Al5In3O12 (P1)

This crystal was derived from In2O3 (Pbcn) by replacing 62.5% of the In by Al in an ordered pattern.

Structure relaxed by PBE in the program VASP. Also run on that structure: the hybrid HSE06@PBE (GPAW). Relaxed separately: the machine-learned potential SevenNet-0.

Computing times, on virtual CPUs of a shared server
Method | k-points | One run
PBE (VASP) | 3×4×4 | not given
MS2 (VASP) | 3×4×4 | not given
HSE06@PBE (GPAW) | 2×2×2 | 2.6 min on 4 CPUs
SevenNet-0 | n/a | under 1 s on 1 CPU
One run is the wall time to compute the 20-atom cell from scratch, at fixed geometry with those k-points, plus any analysis of its bands, orbitals and charges, which differs between methods.

The crystal is triclinic (P1). Its primitive cell in POSCAR format:
Al5In3O12
1.0
7.4475 0.0223 -0.0405
0.0154 5.0653 0.0559
-0.0284 0.0568 5.2185
O In Al
12 3 5
Direct
0.8592 0.4263 0.6605
0.6488 0.1021 0.0476
0.3561 0.0775 0.3331
0.1561 0.3537 0.9552
0.1565 0.6466 0.4492
0.3586 0.9273 0.8327
0.6542 0.8553 0.586
0.8194 0.5734 0.1472
0.969 0.9526 0.7781
0.4716 0.5682 0.2079
0.957 0.0485 0.2802
0.4798 0.4621 0.7316
0.1359 0.2358 0.547
0.6431 0.2634 0.446
0.1381 0.7591 0.0469
0.4021 0.2493 0.0085
0.8877 0.2467 0.9837
0.8909 0.7532 0.4935
0.6114 0.7459 0.9545
0.4045 0.753 0.5107

Method | Band gap (eV) | Formation energy (eV/atom) | Volume per atom (Å³) | Bulk modulus (GPa)
PBE | 2.67 | −2.376 | 9.84 | n/a
HSE06@PBE | 4.27 | n/a | n/a | n/a
SevenNet-0 | n/a | −2.401 | 9.84 | 176

In PBE the gap is nearly direct; the valence edge is mainly O p; the conduction edge is mainly In s and O s.

At 0 K, SevenNet-0 finds no imaginary vibration in a supercell of 80 atoms. Its PBE energy of mixing from In2O3 and Al2O3 in the Pbcn structure is +30 meV/atom.